Computed properties of HfTi2NiSi4 (Pm)

The starting structure is that of TiSi (Pnma), with 1/4 of the Ti replaced by Ni and 1/4 of the Ti replaced by Hf in one ordered arrangement.

Structure relaxed by PBEsol in the program Quantum ESPRESSO. Relaxed separately: the machine-learned potential PET-OMat-S.

Computing times, on virtual CPUs of a shared server
Method | k-points | One run
PBEsol (Quantum ESPRESSO) | 8×11×6 | 2.9 min on 8 CPUs
r2SCAN (VASP) | 8×11×6 | not given
PET-OMat-S | n/a | under 1 s on 1 CPU
One run is the wall time to compute the 8-atom cell from scratch, at fixed geometry with those k-points, plus any analysis of its bands, orbitals and charges, which differs between methods.

The density of states is a broadened average over interpolated bands, and can be 20% or more from the value at the Fermi level itself. The properties listed below are for a state with no moment on Ni.

Monoclinic, Pm (No. 6), with a = 4.941 Å, b = 3.730 Å, c = 6.529 Å, β = 100.5°
Si 1b (0.912, 1/2, 0.453), 1a (0.214, 0, 0.531), 1a (0.290, 0, 0.000), 1b (0.577, 1/2, 0.941)
Ti 1b (0.389, 1/2, 0.296), 1a (0.844, 0, 0.175)
Ni 1b (0.042, 1/2, 0.922)
Hf 1a (0.731, 0, 0.683)

Property | PBEsol | PET-OMat-S
Formation energy (eV/atom) | −0.592 | −0.514
Volume per atom (Å³) | 14.79 | 15.36
Bulk modulus (GPa) | n/a | 116
Density of states at E_F (states/eV per atom) | 0.57 | n/a

It has no band gap in PBEsol.

At 0 K, PET-OMat-S finds no imaginary vibration in a supercell of 64 atoms.